Ag2CdSnSe3Te (Amm2)

Ag2CdSnSe3Te was built from Ag2HgSnSe3Te (Cm) by replacing Hg by Cd, then rearranging the Sn and Cd atoms into a pattern of space group Amm2.

How was it computed?
r2SCAN: meta-GGA DFT (VASP), gave the structure
PBEsol: plane-wave DFT (VASP), relaxed for itself
PET-OMat-S: machine-learned potential, relaxed for itself

Computing times, on virtual CPUs of a shared Intel Xeon server
Method | k-points | One run
r2SCAN (VASP) | 4×4×4 | not given
r2SCAN (GPAW) | 4×4×4 | 9 min on 8 CPUs
PBEsol (VASP) | 4×4×4 | not given
HLE17 (VASP) | 4×4×4 | not given
B1WC (VASP) | 2×2×2 | not given
HSE06 (VASP) | 4×4×4 | not given
PET-OMat-S | n/a | under 1 s on 1 CPU
One run is the wall time to compute the 16-atom cell from scratch, at fixed geometry with those k-points, plus any analysis of its bands, orbitals and charges, which differs between methods. HSE06 (VASP) takes its exact exchange from every second k-point along each axis. Semilocal runs correct the energies, forces and stresses of B1WC (VASP) for a coarse k-mesh, and a single run's time leaves them out.

Where are the atoms?
data_Ag2CdSnSe3Te
_symmetry_space_group_name_H-M 'Amm2'
_symmetry_Int_Tables_number 38
_cell_length_a 8.61
_cell_length_b 8.791
_cell_length_c 12.517
_cell_angle_alpha 90
_cell_angle_beta 90
_cell_angle_gamma 90
loop_
_atom_site_label
_atom_site_fract_x
_atom_site_fract_y
_atom_site_fract_z
Se1 0 0 0.8581
Se2 0.5 0 0.3707
Se3 0.245 0.2505 0.1173
Ag1 0.2653 0 0.5001
Ag2 0.237 0 0.002
Sn1 0 0.2575 0.2312
Cd1 0.5 0.2429 0.2523
Te1 0 0 0.3701
Te2 0.5 0 0.8798

Cd has 3 Se at 2.60 to 2.77 and 1 Te at 2.77 Å; Ag has 3 Se at 2.59 to 2.72 and 1 Te at 2.73 to 2.81 Å; Sn has 3 Se at 2.55 to 2.66 and 1 Te at 2.85 Å.

What is known of its stability?
At 0 K, PET-OMat-S finds no imaginary vibration at the zone centre. In r2SCAN another ordering, of space group Cm, lies 36 meV/atom lower.

What does the calculation predict?
Formation energy (eV/atom): r2SCAN gives −0.334, PBEsol gives −0.220, PET-OMat-S gives −0.288
Volume per atom (Å³): r2SCAN gives 29.61, PBEsol gives 28.68, PET-OMat-S gives 30.53
Bulk modulus (GPa): PET-OMat-S gives 39

It has no band gap in r2SCAN.